Relaxed structures: CaZr2TeO8

In CaZr2TeO8, every Te atom was replaced by S or Se. Each began in the structure of CaZr2TeO8, and the atoms and the lattice relaxed within its symmetry.

CaZr2TeO8 (Cmmm), relaxed in MS-B86bl (VASP):
{"group": "Cmmm", "cell": {"a": 6.814, "b": 6.968, "c": 6.654}, "sites": [["Ca", "2a", 0, 0, 0], ["O", "4i", 0, 0.3222, 0], ["O", "4j", 0, 0.2847, 0.5], ["O", "8o", 0.1962, 0, 0.2891], ["Te", "2d", 0, 0, 0.5], ["Zr", "4l", 0, 0.5, 0.2436]]}

CaZr2TeO8 (Cmmm), relaxed in HISS (our DFT code):
{"group": "Cmmm", "cell": {"a": 6.713, "b": 6.841, "c": 6.569}, "sites": [["Ca", "2a", 0, 0, 0], ["O", "4i", 0, 0.3214, 0], ["O", "4j", 0, 0.2838, 0.5], ["O", "8o", 0.1944, 0, 0.2918], ["Te", "2d", 0, 0, 0.5], ["Zr", "4l", 0, 0.5, 0.2448]]}

CaZr2SO8 (Cmmm), unstable to distortion according to a learned potential, relaxed in PBEsol (our DFT code):
{"group": "Cmmm", "cell": {"a": 6.361, "b": 6.68, "c": 6.41}, "sites": [["Ca", "2a", 0, 0, 0], ["O", "4i", 0, 0.32, 0], ["O", "4j", 0, 0.2608, 0.5], ["O", "8o", 0.1817, 0, 0.3138], ["S", "2d", 0, 0, 0.5], ["Zr", "4l", 0, 0.5, 0.2545]]}

CaZr2SO8 (Cmmm), unstable to distortion according to a learned potential, relaxed in r2SCAN (our DFT code):
{"group": "Cmmm", "cell": {"a": 6.373, "b": 6.697, "c": 6.435}, "sites": [["Ca", "2a", 0, 0, 0], ["O", "4i", 0, 0.3206, 0], ["O", "4j", 0, 0.2597, 0.5], ["O", "8o", 0.1813, 0, 0.3148], ["S", "2d", 0, 0, 0.5], ["Zr", "4l", 0, 0.5, 0.2546]]}

CaZr2SO8 (Cmmm), unstable to distortion according to a learned potential, relaxed in MS-B86bl (VASP):
{"group": "Cmmm", "cell": {"a": 6.406, "b": 6.764, "c": 6.484}, "sites": [["Ca", "2a", 0, 0, 0], ["O", "4i", 0, 0.3223, 0], ["O", "4j", 0, 0.2582, 0.5], ["O", "8o", 0.1822, 0, 0.3148], ["S", "2d", 0, 0, 0.5], ["Zr", "4l", 0, 0.5, 0.2541]]}

CaZr2SO8 (Cmmm), unstable to distortion according to a learned potential, relaxed in HISS (our DFT code):
{"group": "Cmmm", "cell": {"a": 6.318, "b": 6.633, "c": 6.405}, "sites": [["Ca", "2a", 0, 0, 0], ["O", "4i", 0, 0.3216, 0], ["O", "4j", 0, 0.2572, 0.5], ["O", "8o", 0.1808, 0, 0.3169], ["S", "2d", 0, 0, 0.5], ["Zr", "4l", 0, 0.5, 0.2548]]}

CaZr2SeO8 (Cmmm), relaxed in PBEsol (our DFT code):
{"group": "Cmmm", "cell": {"a": 6.567, "b": 6.774, "c": 6.494}, "sites": [["Ca", "2a", 0, 0, 0], ["O", "4i", 0, 0.3199, 0], ["O", "4j", 0, 0.2751, 0.5], ["O", "8o", 0.1888, 0, 0.2999], ["Se", "2d", 0, 0, 0.5], ["Zr", "4l", 0, 0.5, 0.2494]]}

CaZr2SeO8 (Cmmm), relaxed in r2SCAN (our DFT code):
{"group": "Cmmm", "cell": {"a": 6.573, "b": 6.787, "c": 6.517}, "sites": [["Ca", "2a", 0, 0, 0], ["O", "4i", 0, 0.3204, 0], ["O", "4j", 0, 0.2731, 0.5], ["O", "8o", 0.1882, 0, 0.3015], ["Se", "2d", 0, 0, 0.5], ["Zr", "4l", 0, 0.5, 0.2496]]}

CaZr2SeO8 (Cmmm), relaxed in MS-B86bl (VASP):
{"group": "Cmmm", "cell": {"a": 6.632, "b": 6.869, "c": 6.57}, "sites": [["Ca", "2a", 0, 0, 0], ["O", "4i", 0, 0.3222, 0], ["O", "4j", 0, 0.2735, 0.5], ["O", "8o", 0.1897, 0, 0.3005], ["Se", "2d", 0, 0, 0.5], ["Zr", "4l", 0, 0.5, 0.2487]]}

CaZr2SeO8 (Cmmm), relaxed in HISS (our DFT code):
{"group": "Cmmm", "cell": {"a": 6.516, "b": 6.726, "c": 6.481}, "sites": [["Ca", "2a", 0, 0, 0], ["O", "4i", 0, 0.3214, 0], ["O", "4j", 0, 0.2708, 0.5], ["O", "8o", 0.1874, 0, 0.3044], ["Se", "2d", 0, 0, 0.5], ["Zr", "4l", 0, 0.5, 0.2501]]}

CaZr2SeO8 (Cmmm), held on the lattice of CaZr2TeO8, relaxed in HSE06 (our DFT code):
{"group": "Cmmm", "cell": {"a": 6.743, "b": 6.876, "c": 6.586}, "sites": [["Ca", "2a", 0, 0, 0], ["O", "4i", 0, 0.3239, 0], ["O", "4j", 0, 0.2733, 0.5], ["O", "8o", 0.187, 0, 0.3037], ["Se", "2d", 0, 0, 0.5], ["Zr", "4l", 0, 0.5, 0.2501]]}

CaZr2SeO8 (Cmmm), held on the lattice of CaZr2TeO8, relaxed in PBEsol (our DFT code):
{"group": "Cmmm", "cell": {"a": 6.757, "b": 6.876, "c": 6.583}, "sites": [["Ca", "2a", 0, 0, 0], ["O", "4i", 0, 0.3224, 0], ["O", "4j", 0, 0.277, 0.5], ["O", "8o", 0.1881, 0, 0.3006], ["Se", "2d", 0, 0, 0.5], ["Zr", "4l", 0, 0.5, 0.2499]]}

CaZr2SeO8 (Cmmm), held on the lattice of CaZr2TeO8, relaxed in r2SCAN (our DFT code):
{"group": "Cmmm", "cell": {"a": 6.759, "b": 6.889, "c": 6.605}, "sites": [["Ca", "2a", 0, 0, 0], ["O", "4i", 0, 0.3228, 0], ["O", "4j", 0, 0.2747, 0.5], ["O", "8o", 0.1875, 0, 0.3023], ["Se", "2d", 0, 0, 0.5], ["Zr", "4l", 0, 0.5, 0.2501]]}

CaZr2SeO8 (Cmmm), held on the lattice of CaZr2TeO8, relaxed in MS-B86bl (VASP):
{"group": "Cmmm", "cell": {"a": 6.814, "b": 6.968, "c": 6.654}, "sites": [["Ca", "2a", 0, 0, 0], ["O", "4i", 0, 0.3245, 0], ["O", "4j", 0, 0.2751, 0.5], ["O", "8o", 0.1891, 0, 0.3008], ["Se", "2d", 0, 0, 0.5], ["Zr", "4l", 0, 0.5, 0.249]]}

CaZr2SeO8 (Cmmm), held on the lattice of CaZr2TeO8, relaxed in HISS (our DFT code):
{"group": "Cmmm", "cell": {"a": 6.713, "b": 6.841, "c": 6.569}, "sites": [["Ca", "2a", 0, 0, 0], ["O", "4i", 0, 0.3241, 0], ["O", "4j", 0, 0.2719, 0.5], ["O", "8o", 0.1863, 0, 0.3056], ["Se", "2d", 0, 0, 0.5], ["Zr", "4l", 0, 0.5, 0.2506]]}
